Relaxed structures: MgHgS2

The crystal structure of MgHgS2 was changed from P-4m2 to R3m, P3m1 or Pmc21. The composition was held, and the atoms and the lattice relaxed within each structure's symmetry.

MgHgS2 (P-4m2), relaxed in r2SCAN (VASP):
{"group": "P-4m2", "cell": {"a": 4.122, "c": 5.71}, "sites": [["Hg", "1c", 0.5, 0.5, 0.5], ["Mg", "1a", 0, 0, 0], ["S", "2g", 0, 0.5, 0.2318]]}

MgHgS2 (P-4m2), relaxed in LDA (GPAW):
{"group": "P-4m2", "cell": {"a": 4.072, "c": 5.586}, "sites": [["Hg", "1c", 0.5, 0.5, 0.5], ["Mg", "1a", 0, 0, 0], ["S", "2g", 0, 0.5, 0.2345]]}

MgHgS2 (R3m), relaxed in r2SCAN (VASP):
{"group": "R3m", "cell": {"a": 4.108, "c": 19.952}, "sites": [["Hg", "3a", 0, 0, 0.4965], ["Mg", "3a", 0, 0, 0.9999], ["S", "3a", 0, 0, 0.3681], ["S", "3a", 0, 0, 0.8773]]}

MgHgS2 (P3m1), relaxed in r2SCAN (VASP):
{"group": "P3m1", "cell": {"a": 4.108, "c": 6.661}, "sites": [["Hg", "1b", "1/3", "2/3", 0.4881], ["Mg", "1a", 0, 0, 0.9996], ["S", "1a", 0, 0, 0.6311], ["S", "1b", "1/3", "2/3", 0.1035]]}

MgHgS2 (P3m1), relaxed in LDA (GPAW):
{"group": "P3m1", "cell": {"a": 4.055, "c": 6.532}, "sites": [["Hg", "1b", "1/3", "2/3", 0.4896], ["Mg", "1a", 0, 0, 0.0002], ["S", "1a", 0, 0, 0.6281], ["S", "1b", "1/3", "2/3", 0.1043]]}

MgHgS2 (Pmc21), relaxed in LDA (GPAW):
{"group": "Pmc2_1", "cell": {"a": 4.065, "b": 6.927, "c": 6.585}, "sites": [["Hg", "2b", 0.5, 0.326, 0.5044], ["Mg", "2a", 0, 0.1704, 0], ["S", "2a", 0, 0.1553, 0.3673], ["S", "2b", 0.5, 0.327, 0.887]]}
